Relaxed structures: Mg2BrI3

Sheets with different numbers of (100) layers were taken from layered Mg2BrI3, stacked as in the bulk. Indices refer to the conventional cell of the ordered crystal (Pm). On the hexagonal axes of the simpler crystal in which Br and I aren't told apart, (100) is of the type {0001}. Each sheet stands free in vacuum, and its atoms and in-plane lattice relaxed.

Mg2BrI3 (Pm), relaxed in r2SCAN+rVV10 (our DFT code):
{"group": "Pm", "cell": {"a": 6.789, "b": 4.085, "c": 7.05, "beta": 90.46}, "sites": [["Br", "1b", 0.7903, 0.5, 0.8348], ["I", "1a", 0.2551, 0, 0.6746], ["I", "1a", 0.7541, 0, 0.3374], ["I", "1b", 0.2465, 0.5, 0.1724], ["Mg", "1a", 0.998, 0, 0.9992], ["Mg", "1b", 0.0033, 0.5, 0.5106]]}

Mg2BrI3 (Pm), relaxed in LDA (SIESTA):
{"group": "Pm", "cell": {"a": 6.55, "b": 4.028, "c": 6.949, "beta": 90.52}, "sites": [["Br", "1b", 0.7797, 0.5, 0.8341], ["I", "1a", 0.2652, 0, 0.6759], ["I", "1a", 0.7457, 0, 0.3381], ["I", "1b", 0.2553, 0.5, 0.1714], ["Mg", "1a", 0.9964, 0, 0.9992], ["Mg", "1b", 0.005, 0.5, 0.5103]]}

A sheet of Mg2BrI3 (Pm), 1 layer, relaxed in HSE06+D3 (VASP):
6
Lattice="4.086 0 0 0 7.0519 0 0 0 16.4352" pbc="T T F"
I 0 2.384 6.495
Br 2.043 5.906 6.786
Mg 0 0.001 8.187
Mg 2.043 3.595 8.187
I 2.043 1.219 9.859
I 0 4.728 9.899

A sheet of Mg2BrI3 (Pm), 1 layer, relaxed in rVV10 (our DFT code):
6
Lattice="4.1241 0 0 0 7.1124 0 0 0 16.4352" pbc="T T F"
I 0 2.405 6.467
Br 2.062 5.956 6.758
Mg 0 0.001 8.185
Mg 2.062 3.626 8.188
I 2.062 1.228 9.888
I 0 4.77 9.927

A sheet of Mg2BrI3 (Pm), 1 layer, relaxed in r2SCAN+D3(BJ) (our DFT code):
6
Lattice="4.0896 0 0 0 7.0544 0 0 0 16.4352" pbc="T T F"
I 0 2.386 6.487
Br 2.045 5.907 6.78
Mg 0 0.001 8.186
Mg 2.045 3.597 8.188
I 2.045 1.218 9.866
I 0 4.73 9.906

A sheet of Mg2BrI3 (Pm), 1 layer, relaxed in r2SCAN+rVV10 (our DFT code):
6
Lattice="4.0864 0 0 0 7.0493 0 0 0 16.4352" pbc="T T F"
I 0 2.385 6.488
Br 2.043 5.903 6.781
Mg 0 0 8.185
Mg 2.043 3.594 8.189
I 2.043 1.217 9.865
I 0 4.727 9.905

A sheet of Mg2BrI3 (Pm), 1 layer, relaxed in LDA (SIESTA):
6
Lattice="4.0147 0 0 0 6.9216 0 0 0 16.4352" pbc="T T F"
I 0 2.345 6.485
Br 2.007 5.796 6.763
Mg 0 0.003 8.183
Mg 2.007 3.525 8.194
I 2.007 1.191 9.873
I 0 4.643 9.914

A sheet of Mg2BrI3 (Pm), 2 layers, relaxed in HSE06+D3 (VASP):
12
Lattice="4.0837 0 0 0 7.0486 0 0 0 23.1544" pbc="T T F"
I 0 2.39 6.345
Br 2.042 5.904 6.63
Mg 0 0.004 8.029
Mg 2.042 3.599 8.041
I 2.042 1.217 9.698
I 0 4.736 9.749
I 0 2.33 13.381
Br 2.042 5.848 13.65
Mg 2.042 3.542 15.063
Mg 0 6.994 15.055
I 2.042 1.162 16.73
I 0 4.675 16.77

A sheet of Mg2BrI3 (Pm), 2 layers, relaxed in rVV10 (our DFT code):
12
Lattice="4.1249 0 0 0 7.1149 0 0 0 23.1544" pbc="T T F"
I 0 2.416 6.456
Br 2.062 5.953 6.736
Mg 0 0.001 8.154
Mg 2.062 3.633 8.185
I 2.062 1.219 9.859
I 0 4.787 9.921
I 0 2.355 13.226
Br 2.062 5.903 13.473
Mg 2.062 3.578 14.932
Mg 0 7.06 14.913
I 2.062 1.169 16.623
I 0 4.724 16.662

A sheet of Mg2BrI3 (Pm), 2 layers, relaxed in r2SCAN+D3(BJ) (our DFT code):
12
Lattice="4.0869 0 0 0 7.0509 0 0 0 23.1544" pbc="T T F"
I 0 2.394 6.435
Br 2.043 5.903 6.721
Mg 0 0.002 8.121
Mg 2.043 3.6 8.142
I 2.043 1.212 9.8
I 0 4.74 9.856
I 0 2.333 13.283
Br 2.043 5.85 13.54
Mg 2.043 3.545 14.969
Mg 0 6.996 14.954
I 2.043 1.16 16.64
I 0 4.679 16.68

A sheet of Mg2BrI3 (Pm), 2 layers, relaxed in r2SCAN+rVV10 (our DFT code):
12
Lattice="4.0855 0 0 0 7.0487 0 0 0 23.1544" pbc="T T F"
I 0 2.394 6.445
Br 2.043 5.9 6.729
Mg 0 0.001 8.128
Mg 2.043 3.599 8.15
I 2.043 1.211 9.809
I 0 4.739 9.867
I 0 2.333 13.273
Br 2.043 5.848 13.53
Mg 0 6.993 14.946
Mg 2.043 3.544 14.962
I 2.043 1.159 16.631
I 0 4.678 16.672

A sheet of Mg2BrI3 (Pm), 2 layers, relaxed in LDA (SIESTA):
12
Lattice="4.0211 0 0 0 6.9347 0 0 0 23.1544" pbc="T T F"
I 0 2.363 6.573
Br 2.011 5.802 6.837
Mg 0 0.004 8.244
Mg 2.011 3.539 8.289
I 2.011 1.183 9.938
I 0 4.671 10.001
I 0 2.298 13.15
Br 2.011 5.752 13.386
Mg 2.011 3.483 14.842
Mg 0 6.881 14.817
I 2.011 1.135 16.511
I 0 4.604 16.554

A sheet of Mg2BrI3 (Pm), 3 layers, relaxed in HSE06+D3 (VASP):
18
Lattice="4.0836 0 0 0 7.0487 0 0 0 29.8736" pbc="T T F"
I 0 2.393 6.201
Br 2.042 5.906 6.488
Mg 0 0.006 7.886
Mg 2.042 3.601 7.898
I 2.042 1.219 9.556
I 0 4.738 9.606
I 0 2.332 13.231
Br 2.042 5.843 13.493
Mg 2.042 3.541 14.915
Mg 0 6.991 14.895
I 2.042 1.154 16.567
I 0 4.679 16.619
I 0 2.284 20.244
Br 2.042 5.803 20.513
Mg 2.042 3.496 21.926
Mg 0 6.949 21.919
I 2.042 1.116 23.594
I 0 4.629 23.634

A sheet of Mg2BrI3 (Pm), 3 layers, relaxed in rVV10 (our DFT code):
18
Lattice="4.1255 0 0 0 7.1167 0 0 0 29.8736" pbc="T T F"
I 0 2.419 6.453
Br 2.063 5.957 6.732
Mg 0 0.003 8.15
Mg 2.063 3.636 8.18
I 2.063 1.221 9.856
I 0 4.791 9.916
I 0 2.365 13.217
Br 2.063 5.9 13.451
Mg 2.063 3.583 14.929
Mg 0 7.06 14.882
I 2.063 1.158 16.593
I 0 4.741 16.656
I 0 2.305 19.95
Br 2.063 5.854 20.196
Mg 0 7.011 21.636
Mg 2.063 3.528 21.656
I 2.063 1.119 23.345
I 0 4.675 23.385

A sheet of Mg2BrI3 (Pm), 3 layers, relaxed in r2SCAN+D3(BJ) (our DFT code):
18
Lattice="4.0867 0 0 0 7.0511 0 0 0 29.8736" pbc="T T F"
I 0 2.396 6.421
Br 2.043 5.905 6.705
Mg 0 0.004 8.105
Mg 2.043 3.603 8.126
I 2.043 1.214 9.782
I 0 4.744 9.839
I 0 2.342 13.236
Br 2.043 5.847 13.481
Mg 2.043 3.549 14.924
Mg 0 6.995 14.888
I 2.043 1.151 16.57
I 0 4.692 16.629
I 0 2.283 20.021
Br 2.043 5.8 20.275
Mg 2.043 3.495 21.704
Mg 0 6.945 21.689
I 2.043 1.109 23.374
I 0 4.629 23.415

A sheet of Mg2BrI3 (Pm), 3 layers, relaxed in r2SCAN+rVV10 (our DFT code):
18
Lattice="4.0853 0 0 0 7.049 0 0 0 29.8736" pbc="T T F"
I 0 2.396 6.408
Br 2.043 5.903 6.692
Mg 0 0.003 8.091
Mg 2.043 3.602 8.113
I 2.043 1.213 9.772
I 0 4.742 9.829
I 0 2.34 13.231
Br 2.043 5.844 13.478
Mg 2.043 3.548 14.923
Mg 0 6.992 14.888
I 2.043 1.151 16.574
I 0 4.69 16.633
I 0 2.284 20.03
Br 2.043 5.799 20.286
Mg 2.043 3.494 21.718
Mg 0 6.944 21.702
I 2.043 1.109 23.387
I 0 4.629 23.429

A sheet of Mg2BrI3 (Pm), 3 layers, relaxed in LDA (SIESTA):
18
Lattice="4.0234 0 0 0 6.9397 0 0 0 29.8736" pbc="T T F"
I 0 2.369 6.657
Br 2.012 5.812 6.921
Mg 0 0.009 8.328
Mg 2.012 3.547 8.372
I 2.012 1.189 10.021
I 0 4.679 10.083
I 0 2.311 13.236
Br 2.012 5.75 13.457
Mg 2.012 3.491 14.936
Mg 0 6.884 14.878
I 2.012 1.124 16.576
I 0 4.625 16.643
I 0 2.247 19.787
Br 2.012 5.704 20.023
Mg 2.012 3.433 21.477
Mg 0 6.834 21.453
I 2.012 1.084 23.146
I 0 4.555 23.189
